Crystal record: VGeSi (C2)

This crystal was built from NbGeSi (C2; itself made from NbGe2 by substitution) by replacing Nb by V.

Method
Structure relaxed by PBE in the program VASP. Also run on that structure: LAK (VASP). Relaxed separately: the machine-learned potential PET-OMat-S.

Computing times, on virtual CPUs of a shared server
Method | k-points | One run
PBE (VASP) | 7×7×5 | 2.8 min on 2 CPUs
LAK (VASP) | 7×7×5 | 5.2 min on 4 CPUs
PET-OMat-S | n/a | under 1 s on 1 CPU
One run is the wall time to compute the 9-atom cell from scratch, at fixed geometry with those k-points, plus any analysis of its bands, orbitals and charges, which differs between methods.

The density of states is a broadened average over interpolated bands, and can be 20% or more from the value at the Fermi level itself.

Structure
data_VGeSi
_symmetry_space_group_name_H-M 'C2'
_symmetry_Int_Tables_number 5
_cell_length_a 4.69
_cell_length_b 8.14
_cell_length_c 6.494
_cell_angle_alpha 90
_cell_angle_beta 90.03
_cell_angle_gamma 90
loop_
_atom_site_label
_atom_site_fract_x
_atom_site_fract_y
_atom_site_fract_z
Si1 0.2425 0.0847 0.1731
Si2 0 0.1623 0.5
Ge1 0.2494 0.4197 0.1609
Ge2 0 0.8339 0.5
V1 0.2525 0.7465 0.1668
V2 0 0.5019 0.5

Stability
At 0 K, PET-OMat-S finds no imaginary vibration in a supercell of 72 atoms.

Properties
Property | Method and value
Formation energy (eV/atom) | PBE gives −0.296, PET-OMat-S gives −0.286
Volume per atom (Å³) | PBE gives 13.77, PET-OMat-S gives 13.77
Bulk modulus (GPa) | PET-OMat-S gives 155
Density of states at E_F (states/eV per atom) | PBE gives 0.60, LAK gives 0.53

It has no band gap in PBE, and the states at the Fermi level are mainly V d.